Relaxed structures: WMoS3Se

One point defect at a time was put into WMoS3Se: Se-on-S antisite (site 2 of 3); Se vacancy; O interstitial. The perfect cell has 24 atoms. Its lattice was held, and the atoms relaxed.

A neutral Se-on-S antisite (site 2 of 3) in WMoS3Se (P3m1), 24-atom cell, relaxed in PBE+D3(BJ):
{"group": "P3m1", "cell": {"a": 6.365, "c": 12.265}, "sites": [["Mo", "1c", "2/3", "1/3", 0.2497], ["Mo", "3d", 0.1654, 0.3307, 0.2499], ["S", "1b", "1/3", "2/3", 0.3745], ["S", "1c", "2/3", "1/3", 0.8831], ["S", "3d", 0.1663, 0.3326, 0.8827], ["S", "3d", 0.3333, 0.1666, 0.123], ["S", "3d", 0.3339, 0.1669, 0.3767], ["Se", "1b", "1/3", "2/3", 0.11], ["Se", "1c", "2/3", "1/3", 0.6151], ["Se", "3d", 0.1668, 0.3335, 0.6152], ["W", "1b", "1/3", "2/3", 0.7565], ["W", "3d", 0.3336, 0.1668, 0.7563]]}

A neutral Se vacancy in WMoS3Se (P3m1), 24-atom cell, relaxed in PBE+D3(BJ):
{"group": "P3m1", "cell": {"a": 6.365, "c": 12.265}, "sites": [["Mo", "1a", 0, 0, 0.2479], ["Mo", "3d", 0.0001, 0.5, 0.2484], ["S", "1a", 0, 0, 0.8881], ["S", "1c", "2/3", "1/3", 0.1214], ["S", "1c", "2/3", "1/3", 0.375], ["S", "3d", 0.007, 0.5035, 0.8809], ["S", "3d", 0.1662, 0.3325, 0.375], ["S", "3d", 0.1669, 0.3337, 0.1214], ["Se", "3d", 0.5005, 0.0011, 0.616], ["W", "1c", "2/3", "1/3", 0.7565], ["W", "3d", 0.1594, 0.3188, 0.7567]]}

A neutral O interstitial in WMoS3Se (P3m1), 24-atom cell, relaxed in PBE+D3(BJ):
25
Lattice="3.1827 -5.5126 0 -6.3654 0 0 0 0 -12.2651" pbc="T T T"
S -3.162 -3.586 -10.881
S 0.023 -3.588 -10.882
S -4.75 -0.834 -10.882
S -1.537 -0.814 -10.842
W -1.57 -4.508 -9.331
W 1.616 -4.494 -9.315
W 0.035 -1.755 -9.315
W -3.153 -1.747 -9.33
Se -3.156 -3.581 -7.594
Se 0.014 -3.593 -7.591
Se -4.743 -0.832 -7.594
Se -1.566 -0.83 -7.594
S -1.762 -4.62 -4.712
S 1.463 -4.592 -4.734
S -0.127 -1.839 -4.733
S -3.294 -1.828 -4.636
Mo -3.366 -3.692 -3.151
Mo -0.143 -3.684 -3.163
Mo -4.944 -0.959 -3.151
Mo -1.673 -0.892 -3.152
O -4.023 -2.25 -1.735
S -1.737 -4.604 -1.615
S 1.447 -4.597 -1.619
S -0.139 -1.85 -1.619
S -2.723 -1.5 -1.048
